Relaxed structures: HfVSi2O7

In HfVSi2O7, every V atom was replaced by Nb or Ta. Each began in the structure of HfVSi2O7, and the atoms and the lattice relaxed within its symmetry.

HfVSi2O7 (C2), spin-polarized, relaxed in AM05 (SIESTA):
{"group": "C2", "cell": {"a": 6.474, "b": 8.446, "c": 4.737, "beta": 101.9}, "sites": [["Hf", "2a", 0, 0.9981, 0], ["O", "2b", 0, 0.6847, 0.5], ["O", "4c", 0.1059, 0.1829, 0.2812], ["O", "4c", 0.2304, 0.8452, 0.2078], ["O", "4c", 0.2459, 0.5248, 0.2159], ["Si", "4c", 0.2262, 0.6847, 0.4057], ["V", "2a", 0, 0.3709, 0]]}

HfNbSi2O7 (C2), relaxed in PBEsol (our DFT code):
{"group": "C2", "cell": {"a": 6.589, "b": 7.888, "c": 5.028, "beta": 98.84}, "sites": [["Hf", "2a", 0, 0.0166, 0], ["Nb", "2a", 0, 0.3532, 0], ["O", "2b", 0, 0.6878, 0.5], ["O", "4c", 0.1186, 0.1862, 0.31], ["O", "4c", 0.2421, 0.8512, 0.2133], ["O", "4c", 0.2459, 0.5137, 0.2269], ["Si", "4c", 0.2225, 0.6845, 0.4055]]}

HfNbSi2O7 (C2), relaxed in HSE06 (our DFT code):
{"group": "C2", "cell": {"a": 6.6, "b": 7.981, "c": 5.009, "beta": 99.09}, "sites": [["Hf", "2a", 0, 0.0196, 0], ["Nb", "2a", 0, 0.3522, 0], ["O", "2b", 0, 0.6851, 0.5], ["O", "4c", 0.1214, 0.1861, 0.3116], ["O", "4c", 0.2377, 0.8478, 0.2113], ["O", "4c", 0.2457, 0.5176, 0.2254], ["Si", "4c", 0.2202, 0.6845, 0.4043]]}

HfNbSi2O7 (C2), relaxed in AM05 (SIESTA):
{"group": "C2", "cell": {"a": 6.606, "b": 7.883, "c": 5.023, "beta": 98.94}, "sites": [["Hf", "2a", 0, 0.0171, 0], ["Nb", "2a", 0, 0.3535, 0], ["O", "2b", 0, 0.6865, 0.5], ["O", "4c", 0.1171, 0.1861, 0.3091], ["O", "4c", 0.2422, 0.8526, 0.2127], ["O", "4c", 0.248, 0.5126, 0.2262], ["Si", "4c", 0.2233, 0.6845, 0.4047]]}

HfTaSi2O7 (C2), relaxed in PBEsol (our DFT code):
{"group": "C2", "cell": {"a": 6.589, "b": 7.8, "c": 5.051, "beta": 98.48}, "sites": [["Hf", "2a", 0, 0.013, 0], ["O", "2b", 0, 0.6976, 0.5], ["O", "4c", 0.1187, 0.1853, 0.3113], ["O", "4c", 0.2402, 0.511, 0.2273], ["O", "4c", 0.2498, 0.853, 0.2169], ["Si", "4c", 0.2229, 0.6846, 0.4067], ["Ta", "2a", 0, 0.3505, 0]]}

HfTaSi2O7 (C2), relaxed in HSE06 (our DFT code):
{"group": "C2", "cell": {"a": 6.599, "b": 7.897, "c": 5.033, "beta": 98.67}, "sites": [["Hf", "2a", 0, 0.0165, 0], ["O", "2b", 0, 0.6952, 0.5], ["O", "4c", 0.1217, 0.1857, 0.3131], ["O", "4c", 0.2393, 0.5147, 0.2263], ["O", "4c", 0.246, 0.8493, 0.2144], ["Si", "4c", 0.2208, 0.6846, 0.4053], ["Ta", "2a", 0, 0.3487, 0]]}

HfTaSi2O7 (C2), relaxed in AM05 (SIESTA):
{"group": "C2", "cell": {"a": 6.603, "b": 7.789, "c": 5.045, "beta": 98.57}, "sites": [["Hf", "2a", 0, 0.0133, 0], ["O", "2b", 0, 0.699, 0.5], ["O", "4c", 0.117, 0.1846, 0.3102], ["O", "4c", 0.2413, 0.5097, 0.2264], ["O", "4c", 0.249, 0.3547, 0.7834], ["Si", "4c", 0.2238, 0.6845, 0.4059], ["Ta", "2a", 0, 0.3498, 0]]}

HfNbSi2O7 (C2), held on the lattice of HfVSi2O7, relaxed in r2SCAN (our DFT code):
{"group": "C2", "cell": {"a": 6.535, "b": 8.485, "c": 4.714, "beta": 102.09}, "sites": [["Hf", "2a", 0, 0.0228, 0], ["Nb", "2a", 0, 0.3462, 0], ["O", "2b", 0, 0.6901, 0.5], ["O", "4c", 0.1196, 0.1821, 0.3189], ["O", "4c", 0.2281, 0.8426, 0.1953], ["O", "4c", 0.2339, 0.5254, 0.2059], ["Si", "4c", 0.2099, 0.6848, 0.3819]]}

HfNbSi2O7 (C2), held on the lattice of HfVSi2O7, relaxed in PBEsol (our DFT code):
{"group": "C2", "cell": {"a": 6.465, "b": 8.43, "c": 4.746, "beta": 101.86}, "sites": [["Hf", "2a", 0, 0.0214, 0], ["Nb", "2a", 0, 0.3451, 0], ["O", "2b", 0, 0.6961, 0.5], ["O", "4c", 0.1163, 0.182, 0.3176], ["O", "4c", 0.2315, 0.8445, 0.1956], ["O", "4c", 0.232, 0.522, 0.2078], ["Si", "4c", 0.2129, 0.6847, 0.382]]}

HfNbSi2O7 (C2), held on the lattice of HfVSi2O7, relaxed in HSE06 (our DFT code):
{"group": "C2", "cell": {"a": 6.527, "b": 8.524, "c": 4.715, "beta": 102.18}, "sites": [["Hf", "2a", 0, 0.0232, 0], ["Nb", "2a", 0, 0.3454, 0], ["O", "2b", 0, 0.6913, 0.5], ["O", "4c", 0.119, 0.1813, 0.3185], ["O", "4c", 0.2275, 0.8418, 0.1941], ["O", "4c", 0.2327, 0.5265, 0.2041], ["Si", "4c", 0.2099, 0.6849, 0.3814]]}

HfNbSi2O7 (C2), held on the lattice of HfVSi2O7, relaxed in AM05 (SIESTA):
{"group": "C2", "cell": {"a": 6.474, "b": 8.447, "c": 4.737, "beta": 101.9}, "sites": [["Hf", "2a", 0, 0.0208, 0], ["Nb", "2a", 0, 0.3443, 0], ["O", "2b", 0, 0.6996, 0.5], ["O", "4c", 0.1156, 0.1804, 0.3163], ["O", "4c", 0.2326, 0.5215, 0.2061], ["O", "4c", 0.2328, 0.8456, 0.1958], ["Si", "4c", 0.2132, 0.6846, 0.3807]]}
